Relaxed structures: Ga4BPAs4

In Ga4BPAs4, every Ga atom was replaced by Al or In. Each began in the structure of Ga4BPAs4, and the atoms and the lattice relaxed within its symmetry.

Ga4BPAs4 (Imm2), relaxed in PBEsol (VASP):
{"group": "Imm2", "cell": {"a": 3.811, "b": 3.829, "c": 27.63}, "sites": [["As", "2a", 0, 0, 0.1559], ["As", "2a", 0, 0, 0.5493], ["As", "2a", 0, 0, 0.7628], ["As", "2a", 0, 0, 0.9428], ["B", "2b", 0, 0.5, 0.8028], ["Ga", "2b", 0, 0.5, 0.2089], ["Ga", "2b", 0, 0.5, 0.3895], ["Ga", "2b", 0, 0.5, 0.6025], ["Ga", "2b", 0, 0.5, 0.9958], ["P", "2a", 0, 0, 0.3397]]}

Al4BPAs4 (Imm2), relaxed in PBEsol (VASP):
{"group": "Imm2", "cell": {"a": 3.816, "b": 3.835, "c": 27.908}, "sites": [["Al", "2b", 0, 0.5, 0.2087], ["Al", "2b", 0, 0.5, 0.3897], ["Al", "2b", 0, 0.5, 0.6024], ["Al", "2b", 0, 0.5, 0.9959], ["As", "2a", 0, 0, 0.1558], ["As", "2a", 0, 0, 0.5493], ["As", "2a", 0, 0, 0.7627], ["As", "2a", 0, 0, 0.943], ["B", "2b", 0, 0.5, 0.8028], ["P", "2a", 0, 0, 0.3397]]}

Al4BPAs4 (Imm2), held on the lattice of Ga4BPAs4, relaxed in r2SCAN (VASP):
{"group": "Imm2", "cell": {"a": 3.824, "b": 3.838, "c": 27.661}, "sites": [["Al", "2b", 0, 0.5, 0.2082], ["Al", "2b", 0, 0.5, 0.3903], ["Al", "2b", 0, 0.5, 0.6022], ["Al", "2b", 0, 0.5, 0.9961], ["As", "2a", 0, 0, 0.1554], ["As", "2a", 0, 0, 0.5493], ["As", "2a", 0, 0, 0.7619], ["As", "2a", 0, 0, 0.9433], ["B", "2b", 0, 0.5, 0.8027], ["P", "2a", 0, 0, 0.3405]]}

Al4BPAs4 (Imm2), held on the lattice of Ga4BPAs4, relaxed in PBEsol (VASP):
{"group": "Imm2", "cell": {"a": 3.813, "b": 3.83, "c": 27.607}, "sites": [["Al", "2b", 0, 0.5, 0.2088], ["Al", "2b", 0, 0.5, 0.3896], ["Al", "2b", 0, 0.5, 0.6024], ["Al", "2b", 0, 0.5, 0.9959], ["As", "2a", 0, 0, 0.1558], ["As", "2a", 0, 0, 0.5493], ["As", "2a", 0, 0, 0.7628], ["As", "2a", 0, 0, 0.9429], ["B", "2b", 0, 0.5, 0.8028], ["P", "2a", 0, 0, 0.3396]]}
